Relaxed structures: Ni2CuSn

In Ni2CuSn, one Sn atom in 8 (site 1 of 2) was replaced by Ga, Ge or Pb. All runs used one cell of 32 atoms, in which the atoms and the lattice relaxed.

Ni2CuSn (Amm2), relaxed in PBE (VASP):
{"group": "Amm2", "cell": {"a": 4.297, "b": 5.359, "c": 9.353}, "sites": [["Cu", "4e", 0.5, 0.2315, 0.9244], ["Ni", "2a", 0, 0, 0.8357], ["Ni", "2b", 0.5, 0, 0.1651], ["Ni", "4d", 0, 0.2429, 0.0777], ["Sn", "2a", 0, 0, 0.3285], ["Sn", "2b", 0.5, 0, 0.6665]]}

Ga substituting for Sn (site 1 of 2) in Ni2CuSn (Amm2), 1 in 8, relaxed in PBE (VASP):
{"group": "Cmm2", "cell": {"a": 8.58, "b": 10.649, "c": 9.291}, "sites": [["Cu", "4e", 0, 0.1156, 0.9238], ["Cu", "4e", 0, 0.1387, 0.4275], ["Cu", "4e", 0, 0.3726, 0.4291], ["Cu", "4e", 0, 0.3848, 0.9177], ["Ga", "2b", 0, 0.5, 0.6669], ["Ni", "2a", 0, 0, 0.1655], ["Ni", "2b", 0, 0.5, 0.162], ["Ni", "4c", 0.25, 0.25, 0.3373], ["Ni", "4d", 0.2455, 0.5, 0.8307], ["Ni", "4e", 0, 0.2556, 0.6666], ["Ni", "8f", 0.2466, 0.3736, 0.5799], ["Ni", "8f", 0.2497, 0.3786, 0.0766], ["Sn", "2a", 0, 0, 0.6662], ["Sn", "4c", 0.25, 0.25, 0.8281], ["Sn", "4d", 0.2483, 0, 0.3288], ["Sn", "4e", 0, 0.2512, 0.167]]}

Ge substituting for Sn (site 1 of 2) in Ni2CuSn (Amm2), 1 in 8, relaxed in PBE (VASP):
{"group": "Cmm2", "cell": {"a": 8.56, "b": 10.656, "c": 9.313}, "sites": [["Cu", "4e", 0, 0.1153, 0.923], ["Cu", "4e", 0, 0.1396, 0.4289], ["Cu", "4e", 0, 0.3729, 0.4276], ["Cu", "4e", 0, 0.3845, 0.9199], ["Ge", "2b", 0, 0.5, 0.6666], ["Ni", "2a", 0, 0, 0.1639], ["Ni", "2b", 0, 0.5, 0.1636], ["Ni", "4c", 0.25, 0.25, 0.3375], ["Ni", "4d", 0.2426, 0.5, 0.8285], ["Ni", "4e", 0, 0.2571, 0.667], ["Ni", "8f", 0.2455, 0.3743, 0.5802], ["Ni", "8f", 0.2498, 0.3789, 0.0763], ["Sn", "2a", 0, 0, 0.6662], ["Sn", "4c", 0.25, 0.25, 0.8288], ["Sn", "4d", 0.2469, 0, 0.3284], ["Sn", "4e", 0, 0.2508, 0.1671]]}

Pb substituting for Sn (site 1 of 2) in Ni2CuSn (Amm2), 1 in 8, relaxed in PBE (VASP):
{"group": "Cmm2", "cell": {"a": 8.61, "b": 10.755, "c": 9.384}, "sites": [["Cu", "4e", 0, 0.116, 0.9251], ["Cu", "4e", 0, 0.1314, 0.4223], ["Cu", "4e", 0, 0.3614, 0.4225], ["Cu", "4e", 0, 0.3838, 0.9281], ["Ni", "2a", 0, 0, 0.1655], ["Ni", "2b", 0, 0.5, 0.1667], ["Ni", "4c", 0.25, 0.25, 0.3343], ["Ni", "4d", 0.2469, 0, 0.8394], ["Ni", "4e", 0, 0.2464, 0.6645], ["Ni", "8f", 0.247, 0.1304, 0.5755], ["Ni", "8f", 0.25, 0.1215, 0.0784], ["Pb", "2b", 0, 0.5, 0.6661], ["Sn", "2a", 0, 0, 0.667], ["Sn", "4c", 0.25, 0.25, 0.8284], ["Sn", "4d", 0.2484, 0.5, 0.3286], ["Sn", "4e", 0, 0.2492, 0.1663]]}
